Relaxed structures: K2AgAuS2

Films of K2AgAuS2 with (010) faces were cut to different thicknesses. Each has the bulk's composition, and bare surfaces. Indices refer to the conventional cell of the ordered crystal (C2/m). The in-plane lattice was held at the bulk's, and all atoms relaxed.

K2AgAuS2 (C2/m), relaxed in r2SCAN+D4:
{"group": "C2/m", "cell": {"a": 8.02, "b": 6.303, "c": 6.221, "beta": 91.7}, "sites": [["Ag", "2a", 0, 0, 0], ["Au", "2c", 0, 0, 0.5], ["K", "4i", 0.1304, 0.5, 0.7418], ["S", "4i", 0.2197, 0, 0.7528]]}

The (010) surface of K2AgAuS2 (C2/m), 6.3 Å film, relaxed in HSE06:
12
Lattice="6.4592 -0.0063 0 -0.1955 8.1186 0 0 0 16.1544" pbc="T T F"
Ag -0.098 4.059 6.195
S 1.554 2.34 6.342
Au 3.132 4.056 6.314
S 4.709 5.773 6.342
K 4.785 1.074 6.711
K 1.479 7.039 6.711
K 1.576 2.979 9.443
K 4.687 5.133 9.443
Au 3.23 -0.003 9.84
S 4.807 1.713 9.812
S 1.457 6.399 9.812
Ag 0 0 9.96

The (010) surface of K2AgAuS2 (C2/m), 6.3 Å film, relaxed in PBEsol:
12
Lattice="6.1843 0 0 -0.1785 8.0725 0 0 0 16.1544" pbc="T T F"
Ag -0.089 4.036 6.275
S 1.485 2.284 6.366
Au 3.003 4.036 6.362
S 4.521 5.789 6.366
K 4.585 1.086 6.721
K 1.421 6.987 6.721
K 1.51 2.95 9.434
K 4.496 5.122 9.434
Au 3.092 0 9.792
S 4.61 1.752 9.789
S 1.396 6.32 9.789
Ag 0 0 9.88

The (010) surface of K2AgAuS2 (C2/m), 6.3 Å film, relaxed in r2SCAN:
12
Lattice="6.2768 -0.0178 0 -0.2044 8.0726 0 0 0 16.1544" pbc="T T F"
Ag -0.102 4.036 6.265
S 1.501 2.27 6.365
Au 3.036 4.027 6.361
S 4.572 5.785 6.365
K 4.646 1.06 6.692
K 1.426 6.995 6.692
K 1.528 2.959 9.463
K 4.544 5.096 9.463
Au 3.138 -0.009 9.794
S 4.674 1.749 9.789
S 1.398 6.306 9.789
Ag 0 0 9.89

The (010) surface of K2AgAuS2 (C2/m), 12.6 Å film, relaxed in HSE06:
24
Lattice="6.4592 -0.0063 0 -0.1955 8.1186 0 0 0 22.4632" pbc="T T F"
Ag -0.098 4.059 6.205
S 1.555 2.338 6.339
Au 3.132 4.056 6.302
S 4.708 5.774 6.339
K 4.782 1.085 6.584
K 1.481 7.028 6.584
K 1.596 2.996 9.514
K 4.667 5.116 9.514
Ag 0 0 9.737
Au 3.23 -0.003 9.698
S 4.811 1.696 9.708
S 1.452 6.416 9.708
Ag -0.098 4.059 12.726
S 1.55 2.357 12.755
Au 3.132 4.056 12.766
S 4.714 5.756 12.755
K 4.765 1.057 12.949
K 1.499 7.056 12.949
K 1.579 2.968 15.88
K 4.685 5.144 15.88
S 4.806 1.715 16.124
S 1.458 6.397 16.124
Au 3.23 -0.003 16.161
Ag 0 0 16.258

The (010) surface of K2AgAuS2 (C2/m), 12.6 Å film, relaxed in PBEsol:
24
Lattice="6.1843 0 0 -0.1785 8.0725 0 0 0 22.4632" pbc="T T F"
Ag -0.089 4.036 6.332
S 1.486 2.282 6.417
Au 3.003 4.036 6.403
S 4.52 5.79 6.417
K 4.584 1.096 6.661
K 1.422 6.976 6.661
K 1.524 2.973 9.545
K 4.481 5.1 9.545
Au 3.092 0 9.731
S 4.614 1.741 9.748
S 1.392 6.332 9.748
Ag 0 0 9.765
S 1.481 2.295 12.716
Ag -0.089 4.036 12.698
Au 3.003 4.036 12.732
S 4.524 5.777 12.716
K 4.571 1.063 12.918
K 1.435 7.009 12.918
K 1.511 2.94 15.802
K 4.495 5.132 15.802
S 4.609 1.754 16.046
S 1.396 6.319 16.046
Ag 0 0 16.131
Au 3.092 0 16.06

The (010) surface of K2AgAuS2 (C2/m), 12.6 Å film, relaxed in r2SCAN:
24
Lattice="6.2768 -0.0178 0 -0.2044 8.0726 0 0 0 22.4632" pbc="T T F"
Ag -0.102 4.036 6.299
S 1.502 2.268 6.387
Au 3.036 4.027 6.374
S 4.571 5.787 6.387
K 4.646 1.07 6.606
K 1.427 6.985 6.606
K 1.546 2.976 9.543
K 4.526 5.079 9.543
Ag 0 0 9.744
Au 3.138 -0.009 9.705
S 4.678 1.736 9.718
S 1.394 6.319 9.718
S 1.496 2.282 12.745
Ag -0.102 4.036 12.719
S 4.576 5.773 12.745
Au 3.036 4.027 12.758
K 4.628 1.043 12.92
K 1.444 7.012 12.92
K 1.529 2.949 15.857
K 4.543 5.106 15.857
Au 3.138 -0.009 16.089
S 4.673 1.751 16.076
S 1.399 6.304 16.076
Ag 0 0 16.164

The (010) surface of K2AgAuS2 (C2/m), 12.6 Å film, relaxed in r2SCAN+D4:
24
Lattice="6.222 -0.0226 0 -0.2088 8.0172 0 0 0 22.4632" pbc="T T F"
Ag -0.104 4.009 6.349
S 1.485 2.229 6.428
Au 3.007 3.997 6.416
S 4.528 5.766 6.428
K 4.605 1.047 6.626
K 1.408 6.948 6.626
K 1.53 2.961 9.565
K 4.483 5.033 9.565
Au 3.111 -0.011 9.718
S 4.638 1.743 9.729
S 1.375 6.251 9.729
Ag 0 0 9.757
S 1.479 2.243 12.735
Ag -0.104 4.009 12.706
Au 3.007 3.997 12.745
S 4.534 5.752 12.735
K 4.588 1.025 12.898
K 1.425 6.97 12.898
K 1.513 2.939 15.838
K 4.5 5.056 15.838
Au 3.111 -0.011 16.047
S 4.633 1.757 16.036
S 1.381 6.238 16.036
Ag 0 0 16.114
